Relaxed structures: NaSnN

In NaSnN, every N atom was replaced by P or As. Each began in the structure of NaSnN, and the atoms and the lattice relaxed within its symmetry.

NaSnN (P63mc), relaxed in r2SCAN+D3(BJ) (VASP):
{"group": "P6_3mc", "cell": {"a": 3.317, "c": 10.734}, "sites": [["N", "2b", "1/3", "2/3", 0.6468], ["Na", "2b", "1/3", "2/3", 0.0018], ["Sn", "2a", 0, 0, 0.2467]]}

NaSnN (P63mc), relaxed in rev-vdW-DF2 (VASP):
{"group": "P6_3mc", "cell": {"a": 3.35, "c": 10.875}, "sites": [["N", "2b", "1/3", "2/3", 0.6463], ["Na", "2b", "1/3", "2/3", 0.0023], ["Sn", "2a", 0, 0, 0.2466]]}

NaSnN (P63mc), relaxed in PBEsol+D3 (GPAW):
{"group": "P6_3mc", "cell": {"a": 3.294, "c": 10.717}, "sites": [["N", "2b", "1/3", "2/3", 0.6475], ["Na", "2b", "1/3", "2/3", 0.0001], ["Sn", "2a", 0, 0, 0.2476]]}

NaSnN (P63mc), relaxed in r2SCAN+rVV10 (VASP):
{"group": "P6_3mc", "cell": {"a": 3.322, "c": 10.777}, "sites": [["N", "2b", "1/3", "2/3", 0.647], ["Na", "2b", "1/3", "2/3", 0.0018], ["Sn", "2a", 0, 0, 0.2464]]}

NaSnP (P63mc), relaxed in r2SCAN+D3(BJ) (VASP):
{"group": "P6_3mc", "cell": {"a": 3.88, "c": 11.424}, "sites": [["Na", "2b", "1/3", "2/3", 0.9847], ["P", "2b", "1/3", "2/3", 0.6478], ["Sn", "2a", 0, 0, 0.2627]]}

NaSnP (P63mc), relaxed in rev-vdW-DF2 (VASP):
{"group": "P6_3mc", "cell": {"a": 3.908, "c": 11.578}, "sites": [["Na", "2b", "1/3", "2/3", 0.9843], ["P", "2b", "1/3", "2/3", 0.6477], ["Sn", "2a", 0, 0, 0.2632]]}

NaSnAs (P63mc), relaxed in r2SCAN+D3(BJ) (VASP):
{"group": "P6_3mc", "cell": {"a": 4.009, "c": 11.435}, "sites": [["As", "2b", "1/3", "2/3", 0.6475], ["Na", "2b", "1/3", "2/3", 0.9803], ["Sn", "2a", 0, 0, 0.2675]]}

NaSnAs (P63mc), relaxed in rev-vdW-DF2 (VASP):
{"group": "P6_3mc", "cell": {"a": 4.052, "c": 11.593}, "sites": [["As", "2b", "1/3", "2/3", 0.6472], ["Na", "2b", "1/3", "2/3", 0.9802], ["Sn", "2a", 0, 0, 0.2678]]}

NaSnAs (P63mc), relaxed in PBEsol+D3 (GPAW):
{"group": "P6_3mc", "cell": {"a": 3.977, "c": 11.437}, "sites": [["As", "2b", "1/3", "2/3", 0.6481], ["Na", "2b", "1/3", "2/3", 0.9782], ["Sn", "2a", 0, 0, 0.2689]]}

NaSnAs (P63mc), relaxed in r2SCAN+rVV10 (VASP):
{"group": "P6_3mc", "cell": {"a": 4.013, "c": 11.505}, "sites": [["As", "2b", "1/3", "2/3", 0.6477], ["Na", "2b", "1/3", "2/3", 0.9803], ["Sn", "2a", 0, 0, 0.2672]]}
